Computed properties of Ba4As5P7 (P1)

Ba4As5P7 was built from BaP3 (P21/c) by replacing 41.7% of the P by As in an ordered pattern.

How was it computed?
Structure relaxed by HSE06 in our DFT code. Relaxed separately: r2SCAN (our DFT code) and the machine-learned potential PET-MAD-S 1.6.

Computing times, on virtual CPUs of a shared AMD EPYC server
Method | k-points | One run
HSE06 (our DFT code) | 3×2×2 | 1.8 min on 2 CPUs
r2SCAN (our DFT code) | 4×3×3 | 2.8 min on 1 CPU
TASK (GPAW) | 4×3×3 | not given
TASK (GPAW, second run) | 4×3×3 | not given
DD-RSH-CAM+SOC (our DFT code) | 2×2×2 | 2.8 min on 4 CPUs
PET-MAD-S 1.6 | n/a | under 1 s on 1 CPU
One run is the wall time to compute the 16-atom cell from scratch, at fixed geometry with those k-points, plus any analysis of its bands, orbitals and charges, which differs between methods. One run of DD-RSH-CAM+SOC (our DFT code) leaves out the run for its permittivity. Semilocal runs correct the energies, forces and stresses of HSE06 (our DFT code) for a coarse k-mesh, and a single run's time leaves them out.

The formation energy's elemental references include orthorhombic P. The HSE06 k-mesh is coarse, which can put its gap about 0.05 eV off.

What does the calculation predict?
Method | Band gap (eV) | Formation energy (eV/atom) | Volume per atom (Å³) | Bulk modulus (GPa)
HSE06 | 1.87 | −0.735 | 26.86 | n/a
r2SCAN | 1.48 | −0.785 | 27.03 | n/a
PET-MAD-S 1.6 | n/a | −0.767 | 26.89 | 36

In HSE06 the gap is indirect.

What is known of its stability?
At 0 K, HSE06 finds no imaginary vibration at the zone centre. Its HSE06 energy of mixing from BaP3 and BaAs3 in the P21/c structure is +18 meV/atom.

Where are the atoms?
The crystal is triclinic (P1). Its primitive cell in fractional coordinates:
a, b, c = 6.615, 7.988, 8.427 Å; α, β, γ = 89.74°, 105.18°, 89.97°
As 0.1933 0.7234 0.5391
As 0.8067 0.275 0.4616
As 0.1933 0.7762 0.0426
As 0.6875 0.4652 0.8145
As 0.5421 0.131 0.0515
P 0.8208 0.2254 0.9566
P 0.309 0.5371 0.1923
P 0.6904 0.0351 0.3165
P 0.3121 0.9594 0.6904
P 0.4688 0.6249 0.4406
P 0.5236 0.3722 0.5503
P 0.4671 0.8646 0.9365
Ba 0.1899 0.1077 0.3104
Ba 0.8051 0.898 0.6908
Ba 0.8022 0.611 0.1947
Ba 0.1881 0.3939 0.8116